Relaxed structures: BiSb3Se6

The amount of P in BiSb3Se6 was varied, by putting it in place of one Se atom (site 3 of 6) in cells of 40 and 10 atoms. In each cell the atoms and the lattice relaxed.

BiSb3Se6 (R3m), relaxed in LDA (CP2K):
{"group": "R3m", "cell": {"a": 4.037, "c": 55.246}, "sites": [["Bi", "3a", 0, 0, 0.2003], ["Sb", "3a", 0, 0, 0.3005], ["Sb", "3a", 0, 0, 0.7001], ["Sb", "3a", 0, 0, 0.7989], ["Se", "3a", 0, 0, 0.0003], ["Se", "3a", 0, 0, 0.1043], ["Se", "3a", 0, 0, 0.3948], ["Se", "3a", 0, 0, 0.4986], ["Se", "3a", 0, 0, 0.6059], ["Se", "3a", 0, 0, 0.8962]]}

P substituting for Se (site 3 of 6) in BiSb3Se6 (R3m), 4.17% P, relaxed in PBE+D3(BJ) (VASP):
{"group": "R3m", "cell": {"a": 8.057, "c": 56.143}, "sites": [["Bi", "3a", 0, 0, 0.8004], ["Bi", "9b", 0.0111, 0.5055, 0.7977], ["P", "3a", 0, 0, 0.1038], ["Sb", "3a", 0, 0, 0.2018], ["Sb", "3a", 0, 0, 0.3003], ["Sb", "3a", 0, 0, 0.7005], ["Sb", "9b", 0.0001, 0.5001, 0.6997], ["Sb", "9b", 0.002, 0.501, 0.2003], ["Sb", "9b", 0.1668, 0.3335, 0.6336], ["Se", "3a", 0, 0, 0.3941], ["Se", "3a", 0, 0, 0.5024], ["Se", "3a", 0, 0, 0.6057], ["Se", "3a", 0, 0, 0.8951], ["Se", "3a", 0, 0, 0], ["Se", "9b", 0.0001, 0.5, 0.8955], ["Se", "9b", 0.0002, 0.5001, 0.6057], ["Se", "9b", 0.1672, 0.3344, 0.3335], ["Se", "9b", 0.1672, 0.3344, 0.8347], ["Se", "9b", 0.1683, 0.3367, 0.7279], ["Se", "9b", 0.1687, 0.3374, 0.4367]]}

P substituting for Se (site 3 of 6) in BiSb3Se6 (R3m), 4.17% P, relaxed in LDA (CP2K):
{"group": "R3m", "cell": {"a": 8.033, "c": 55.065}, "sites": [["Bi", "3a", 0, 0, 0.8002], ["Bi", "9b", 0.0108, 0.5054, 0.7975], ["P", "3a", 0, 0, 0.103], ["Sb", "3a", 0, 0, 0.202], ["Sb", "3a", 0, 0, 0.2999], ["Sb", "3a", 0, 0, 0.7007], ["Sb", "9b", 0, 0.5, 0.7001], ["Sb", "9b", 0.0019, 0.501, 0.2004], ["Sb", "9b", 0.1668, 0.3337, 0.6332], ["Se", "3a", 0, 0, 0.0001], ["Se", "3a", 0, 0, 0.3948], ["Se", "3a", 0, 0, 0.5024], ["Se", "3a", 0, 0, 0.6051], ["Se", "3a", 0, 0, 0.8957], ["Se", "9b", 0.0001, 0.5, 0.8961], ["Se", "9b", 0.0005, 0.5003, 0.605], ["Se", "9b", 0.167, 0.3341, 0.8347], ["Se", "9b", 0.1671, 0.3342, 0.3335], ["Se", "9b", 0.1683, 0.3367, 0.4362], ["Se", "9b", 0.1684, 0.3367, 0.7286]]}

P substituting for Se (site 3 of 6) in BiSb3Se6 (R3m), 16.7% P, relaxed in PBE+D3(BJ) (VASP) (doubtful):
10
Lattice="-3.9961 0 0 1.998 -3.4607 0 1.998 1.1536 18.3867" pbc="T T T"
Se 0 0 0.073
Sb 0 -2.307 1.958
Se -1.998 -1.154 3.538
P 0 0 5.587
Bi 0 -2.307 7.01
Se 1.998 -1.154 9.312
Sb 0 0 11.027
Se 0 -2.307 12.648
Se 1.998 -1.154 15.001
Sb 0 0 16.586

P substituting for Se (site 3 of 6) in BiSb3Se6 (R3m), 16.7% P, relaxed in LDA (CP2K):
10
Lattice="-3.9895 0 0 1.9947 -3.455 0 1.9947 1.1517 18.0306" pbc="T T T"
Se 0 0 0.057
Sb 0 -2.303 1.918
Se -1.995 -1.152 3.489
P 0 0 5.469
Bi 0 -2.303 6.884
Se 1.995 -1.152 9.151
Sb 0 0 10.835
Se 0 -2.303 12.447
Se 1.995 -1.152 14.656
Sb 0 0 16.231
